Tetragonal FeCo4Pd3 from first principles

FeCo4Pd3 was built from MnPt4Pd3 (I4/mmm) by replacing Mn by Fe, then replacing Pt by Co.

Method
We optimised the atoms and lattice with plane-wave PBEsol in VASP, keeping the symmetry. We then ran r2SCAN (GPAW) on the result. For comparison we relaxed it with the machine-learned potential MACE-MPA-0.

Computing times, on virtual CPUs of a shared Intel Xeon server
Method | k-points | One run
PBEsol (VASP) | 10×10×10 | not given
r2SCAN (GPAW) | 10×10×10 | 88 min on 8 CPUs
MACE-MPA-0 | n/a | under 1 s on 1 CPU
PBEsol+DMFT (w2dynamics) | 10×10×10 | not given
One run is the wall time to compute the 8-atom cell from scratch, at fixed geometry with those k-points, plus any analysis of its bands, orbitals and charges, which differs between methods. DMFT's k-points and times are for primitive cells, which can have fewer atoms, and one run covers its bands and all the iterations of its loop.

The density of states is a broadened average over interpolated bands, and can be 20% or more from the value at the Fermi level itself. The spins were started parallel, and another order may lie lower.

Structure
The crystal is tetragonal (I4/mmm). Its primitive cell in POSCAR format:
FeCo4Pd3
1.0
0 -3.6711 0
-3.6711 0 0
1.8356 -1.8356 -7.265
Fe Pd Co
1 3 4
Direct
0 0 0
0.5 0.5 0
0.2504 0.7496 0.4991
0.7496 0.2504 0.5009
0.622 0.878 0.7559
0.378 0.122 0.2441
0.122 0.378 0.7559
0.878 0.622 0.2441

Properties
Property | PBEsol | MACE-MPA-0 | r2SCAN
Formation energy (eV/atom) | 0.069 | 0.065 | n/a
Spin moment per atom (μB) | 1.34 | n/a | 1.44
Volume per atom (Å³) | 12.24 | 12.95 | n/a
Bulk modulus (GPa) | n/a | 181 | n/a
Density of states within 0.4 eV of E_F (states/eV per atom) | 1.08 | n/a | 0.81

It has no band gap in PBEsol, and the states at the Fermi level are mainly Co d. Dynamical mean-field theory (PBEsol+DMFT in w2dynamics; U = 7.3 eV and J = 0.88 eV on Co d; U = 6.6 eV and J = 0.82 eV on Fe d; U = 5.1 eV and J = 0.7 eV on Pd d) describes the paramagnet at 600 K. Such results depend on U and J. The paramagnet is a metal whose carriers scatter off the localised d electrons of Fe, so no mass enhancement is given. It has unscreened d moments of up to 2.6 μB.

Stability
At 0 K, MACE-MPA-0 finds no imaginary vibration in a supercell of 32 atoms. In PBEsol it is unstable against its elements.